Relaxed structures: PrSF

In PrSF, every S atom was replaced by O, Se or Te. Each began in the structure of PrSF, and the atoms and the lattice relaxed within its symmetry.

PrSF (P4/nmm), spin-polarized, relaxed in HSE06 (our DFT code):
{"group": "P4/nmm", "origin": 2, "cell": {"a": 3.95, "c": 6.947}, "sites": [["F", "2a", 0.25, 0.75, 0], ["Pr", "2c", 0.25, 0.25, 0.7698], ["S", "2c", 0.25, 0.25, 0.3517]]}

PrOF (P4/nmm), spin-polarized, relaxed in PBEsol (our DFT code):
{"group": "P4/nmm", "origin": 2, "cell": {"a": 3.507, "c": 6.262}, "sites": [["F", "2a", 0.25, 0.75, 0], ["O", "2c", 0.25, 0.25, 0.3643], ["Pr", "2c", 0.25, 0.25, 0.7286]]}

PrOF (P4/nmm), spin-polarized, relaxed in HSE06 (our DFT code):
{"group": "P4/nmm", "origin": 2, "cell": {"a": 3.554, "c": 6.331}, "sites": [["F", "2a", 0.25, 0.75, 0], ["O", "2c", 0.25, 0.25, 0.3627], ["Pr", "2c", 0.25, 0.25, 0.731]]}

PrSeF (P4/nmm), spin-polarized, relaxed in r2SCAN (VASP):
{"group": "P4/nmm", "origin": 2, "cell": {"a": 4.054, "c": 7.177}, "sites": [["F", "2a", 0.25, 0.75, 0], ["Pr", "2c", 0.25, 0.25, 0.7836], ["Se", "2c", 0.25, 0.25, 0.3507]]}

PrSeF (P4/nmm), spin-polarized, relaxed in HSE06 (our DFT code):
{"group": "P4/nmm", "origin": 2, "cell": {"a": 4.047, "c": 7.181}, "sites": [["F", "2a", 0.25, 0.75, 0], ["Pr", "2c", 0.25, 0.25, 0.7817], ["Se", "2c", 0.25, 0.25, 0.3532]]}

PrTeF (P4/nmm), spin-polarized, relaxed in HSE06 (our DFT code):
{"group": "P4/nmm", "origin": 2, "cell": {"a": 4.207, "c": 7.622}, "sites": [["F", "2a", 0.25, 0.75, 0], ["Pr", "2c", 0.25, 0.25, 0.8021], ["Te", "2c", 0.25, 0.25, 0.357]]}

PrSeF (P4/nmm), held on the lattice of PrSF, spin-polarized, relaxed in PBEsol (our DFT code):
{"group": "P4/nmm", "origin": 2, "cell": {"a": 3.885, "c": 6.879}, "sites": [["F", "2a", 0.25, 0.75, 0], ["Pr", "2c", 0.25, 0.25, 0.7805], ["Se", "2c", 0.25, 0.25, 0.3566]]}

PrSeF (P4/nmm), held on the lattice of PrSF, spin-polarized, relaxed in HSE06 (our DFT code):
{"group": "P4/nmm", "origin": 2, "cell": {"a": 3.95, "c": 6.948}, "sites": [["F", "2a", 0.25, 0.75, 0], ["Pr", "2c", 0.25, 0.25, 0.7812], ["Se", "2c", 0.25, 0.25, 0.3547]]}
